Relaxed structures: C6H8N2O2

In C6H8N2O2, every O atom was replaced by S, Se or Te. Each began in the structure of C6H8N2O2, and the atoms and the lattice relaxed within its symmetry.

C6H8N2O2 (P21/c), relaxed in r2SCAN+D3(BJ):
{"group": "P2_1/c", "cell": {"a": 3.966, "b": 8.88, "c": 8.805, "beta": 101.78}, "sites": [["C", "4e", 0.3124, 0.5912, 0.8934], ["C", "4e", 0.3621, 0.1848, 0.9799], ["C", "4e", 0.4353, 0.1522, 0.4933], ["H", "4e", 0.0978, 0.1611, 0.9904], ["H", "4e", 0.1534, 0.6612, 0.8067], ["H", "4e", 0.3893, 0.144, 0.8661], ["H", "4e", 0.4628, 0.6247, 0.4294], ["N", "4e", 0.2434, 0.0587, 0.3853], ["O", "4e", 0.0011, 0.112, 0.2792]]}

C6H8N2O2 (P21/c), relaxed in r2SCAN+D4:
{"group": "P2_1/c", "cell": {"a": 3.97, "b": 8.893, "c": 8.857, "beta": 101.92}, "sites": [["C", "4e", 0.3131, 0.591, 0.8937], ["C", "4e", 0.3612, 0.1853, 0.9801], ["C", "4e", 0.4349, 0.152, 0.4933], ["H", "4e", 0.0965, 0.1619, 0.9894], ["H", "4e", 0.1547, 0.661, 0.8071], ["H", "4e", 0.3901, 0.1442, 0.8673], ["H", "4e", 0.4652, 0.6252, 0.429], ["N", "4e", 0.2435, 0.0585, 0.3856], ["O", "4e", 0.0016, 0.1117, 0.2797]]}

C6H8N2Se2 (P21/c), relaxed in r2SCAN+D3(BJ):
{"group": "P2_1/c", "cell": {"a": 3.757, "b": 12.16, "c": 8.931, "beta": 93.75}, "sites": [["C", "4e", 0.3206, 0.2134, 0.3887], ["C", "4e", 0.3875, 0.5851, 0.9179], ["C", "4e", 0.4164, 0.1012, 0.4458], ["H", "4e", 0.1275, 0.2475, 0.9579], ["H", "4e", 0.2044, 0.2082, 0.2739], ["H", "4e", 0.2952, 0.6549, 0.8499], ["H", "4e", 0.4489, 0.7321, 0.6074], ["N", "4e", 0.3051, 0.0142, 0.3643], ["Se", "4e", 0.24, 0.5156, 0.4194]]}

C6H8N2Se2 (P21/c), relaxed in rVV10:
{"group": "P2_1/c", "cell": {"a": 3.828, "b": 12.006, "c": 8.926, "beta": 94.88}, "sites": [["C", "4e", 0.3565, 0.2128, 0.3637], ["C", "4e", 0.3671, 0.5896, 0.9276], ["C", "4e", 0.4337, 0.101, 0.4339], ["H", "4e", 0.1589, 0.242, 0.9227], ["H", "4e", 0.2563, 0.203, 0.2456], ["H", "4e", 0.2576, 0.6629, 0.8679], ["H", "4e", 0.4105, 0.7338, 0.6291], ["N", "4e", 0.3017, 0.0094, 0.362], ["Se", "4e", 0.2372, 0.5143, 0.4163]]}

C6H8N2Se2 (P21/c), relaxed in r2SCAN+D4:
{"group": "P2_1/c", "cell": {"a": 3.763, "b": 12.22, "c": 8.967, "beta": 93.79}, "sites": [["C", "4e", 0.3215, 0.2124, 0.3894], ["C", "4e", 0.3888, 0.5846, 0.9178], ["C", "4e", 0.4167, 0.1007, 0.4461], ["H", "4e", 0.13, 0.2484, 0.9588], ["H", "4e", 0.2036, 0.2074, 0.2754], ["H", "4e", 0.2975, 0.654, 0.8499], ["H", "4e", 0.4478, 0.7334, 0.6072], ["N", "4e", 0.3066, 0.0142, 0.3645], ["Se", "4e", 0.2395, 0.5151, 0.4197]]}
